Relaxed structures: Ag5CdSn2

A uniaxial stress strained Ag5CdSn2 along [100]. Positive strain is tensile. Indices refer to the conventional cell of the ordered crystal (Pmm2). The atoms and the rest of the lattice relaxed, so that the only stress is the imposed one.

Ag5CdSn2 (Pmm2), -1% uniaxial strain along [100], relaxed in PBEsol:
{"group": "Pmm2", "cell": {"a": 4.695, "b": 6.108, "c": 5.229}, "sites": [["Ag", "1b", 0, 0.5, 0.6737], ["Ag", "2g", 0, 0.2571, 0.1637], ["Ag", "2h", 0.5, 0.2554, 0.8351], ["Cd", "1c", 0.5, 0, 0.308], ["Sn", "1a", 0, 0, 0.683], ["Sn", "1d", 0.5, 0.5, 0.3376]]}

Ag5CdSn2 (Pmm2), +1% uniaxial strain along [100], relaxed in PBEsol:
{"group": "Pmm2", "cell": {"a": 4.79, "b": 6.051, "c": 5.188}, "sites": [["Ag", "1b", 0, 0.5, 0.6731], ["Ag", "2g", 0, 0.2563, 0.1636], ["Ag", "2h", 0.5, 0.2548, 0.835], ["Cd", "1c", 0.5, 0, 0.3104], ["Sn", "1a", 0, 0, 0.6823], ["Sn", "1d", 0.5, 0.5, 0.3369]]}

Ag5CdSn2 (Pmm2), +2% uniaxial strain along [100], relaxed in PBEsol:
{"group": "Pmm2", "cell": {"a": 4.838, "b": 6.02, "c": 5.168}, "sites": [["Ag", "1b", 0, 0.5, 0.6732], ["Ag", "2g", 0, 0.2558, 0.1636], ["Ag", "2h", 0.5, 0.2542, 0.835], ["Cd", "1c", 0.5, 0, 0.312], ["Sn", "1a", 0, 0, 0.6813], ["Sn", "1d", 0.5, 0.5, 0.3362]]}

Ag5CdSn2 (Pmm2), +2% uniaxial strain along [100], other dimensions held, relaxed in PBEsol:
{"group": "Pmm2", "cell": {"a": 4.838, "b": 6.081, "c": 5.208}, "sites": [["Ag", "1b", 0, 0.5, 0.6733], ["Ag", "2g", 0, 0.2567, 0.1632], ["Ag", "2h", 0.5, 0.2551, 0.8353], ["Cd", "1c", 0.5, 0, 0.3097], ["Sn", "1a", 0, 0, 0.6827], ["Sn", "1d", 0.5, 0.5, 0.3372]]}
